Relaxed structures: FePtNi2

In FePtNi2, every Fe atom was replaced by Mn, Co or Pd. Each began in the structure of FePtNi2, and the atoms and the lattice relaxed within its symmetry.

MnPtNi2 (Pmm2), spin-polarized, relaxed in PBEsol (GPAW):
{"group": "Pmm2", "cell": {"a": 2.696, "b": 4.175, "c": 4.378}, "sites": [["Mn", "1a", 0, 0, 0.8175], ["Ni", "1c", 0.5, 0, 0.3323], ["Ni", "1d", 0.5, 0.5, 0.6708], ["Pt", "1b", 0, 0.5, 0.1794]]}

PdPtNi2 (Pmm2), held on the lattice of FePtNi2, spin-polarized, relaxed in PBEsol (GPAW):
{"group": "Pmm2", "cell": {"a": 2.634, "b": 4.15, "c": 4.401}, "sites": [["Ni", "1c", 0.5, 0, 0.323], ["Ni", "1d", 0.5, 0.5, 0.6774], ["Pd", "1a", 0, 0, 0.8113], ["Pt", "1b", 0, 0.5, 0.1882]]}
